Monoclinic Sr5Co2MnO10 from first principles

The starting structure is that of Sr5Ni2BiO10 (I4/mmm), with Ni replaced by Co, and Bi replaced by Mn.

Method
VASP relaxed the atoms and the lattice in PBE+U, with PBE PAW potentials (O, Mn_pv, Co, Sr_sv), a 520 eV cutoff, Gaussian smearing of 0.05 eV, U = 3.9 eV on Mn d, U = 3.32 eV on Co d and 4×4×4 k-points along the computed cell's own vectors. r2SCAN was run once at that geometry, with no U, from the same starting spins. The spins are collinear and spin–orbit coupling is left out, so no moment has an orbital part. An atom's moment is the part within a sphere round it, so the atoms' moments needn't add up to the cell's. In a test, such moments on V to Ni lay typically 0.2 to 0.4 μB from measured ordered moments. In a test, a search of spin orders like the one below ended with antiparallel spins for three in four known antiferromagnets, and with parallel ones for seven in eight ferromagnets.

Computing times, on virtual CPUs of a shared Intel Xeon server
Method | k-points | Work | Runs | Total CPU time
PBE+U (VASP) | 4×4×4 | 1 cell of 18 atoms, relaxed | 48 | 28 h
r2SCAN (VASP) | 4×4×4 | 1 cell of 18 atoms, fixed geometry | 1 | 2.6 h
A total includes any relaxation, mostly from another method's geometry, and further runs for band edges, spin states, other properties or references, whose cells and meshes can differ.

In a metal, r2SCAN tends to overstate moments. The PBE+U formation energy is against the pure elements, each relaxed by the same method but with no U on Mn or Co. It includes the fitted corrections of Wang et al. (2021) that the Materials Project uses: −0.687 eV for each O, −1.668 eV for each Mn and −1.638 eV for each Co. In a test on known compounds, such values lay typically 0.05 eV per atom from measured enthalpies, and over 0.18 in one case of ten. It doesn't show whether the crystal is stable against other compounds.

Structure
The crystal is monoclinic, Cm (No. 8), with a = 7.541 Å, b = 7.529 Å, c = 9.829 Å, β = 112.5°. These and the sites are of the conventional cell, and the computed one has 18 atoms.

Element | Site | Position | Spin moment in PBE+U (μB) | Spin moment in r2SCAN (μB)
O | 4b | 0.2537, 0.2366, 0.5069 | 0.25 | 0.28
O | 2a | 0.5115, 0, 0.4960 | 0.25 | 0.28
O | 2a | 0.9835, 0, 0.4941 | 0.25 | 0.28
O | 2a | 0.1319, 0, 0.2618 | 0.18 | 0.18
O | 2a | 0.8712, 0, 0.7401 | 0.18 | 0.18
O | 2a | 0.5952, 0, 0.2031 | 0.00 | 0.05
O | 2a | 0.3935, 0, 0.7990 | 0.00 | 0.06
O | 4b | 0.2080, 0.2930, 0.0010 | −0.06 | −0.01
Mn | 2a | 0.5580, 0, 0.0010 | 3.59 | 3.25
Co | 2a | 0.7607, 0, 0.5212 | 2.86 | 2.78
Co | 2a | 0.2403, 0, 0.4806 | 2.86 | 2.78
Sr | 2a | 0.0035, 0, 0.0009 | 0.02 | 0.02
Sr | 4b | 0.3920, 0.2504, 0.2858 | 0.00 | 0.00
Sr | 4b | 0.1070, 0.2506, 0.7160 | 0.00 | 0.00

Results
Property | Method and value
Net spin moment of the 18-atom cell | PBE+U gives 11.00 μB, r2SCAN gives 10.82 μB
Formation energy | PBE+U gives −2.427 eV/atom
Volume | PBE+U gives 14.32 Å³ per atom

In PBE+U the state given has parallel spins, and no gap or one of under 0.1 eV. Its spins started with sizes of 5 μB on Mn and 4 μB on Co. The crystal was first relaxed from a start with parallel spins, and two other patterns of signs were then tried at that geometry. The first state was taken further. The nearest other had antiparallel spins that don't cancel, with a net moment of 1.96 μB for this cell, and lay within 1 meV per atom of Co or Mn of it, above or below. So small a difference leaves the true order open. While the symmetry was kept, the lowest of these states had partly filled d levels and no gap. So it was relaxed again with no symmetry, which lets the d orbitals fill otherwise. That lowered it by 66 meV per atom, and gave the structure and values here. The orders weren't compared again. Any distortions of under 0.02 Å were then averaged out. The crystal started in the space group I4/mmm and ended in Cm. That change may belong to this one state at 0 K, and need not be seen in a sample.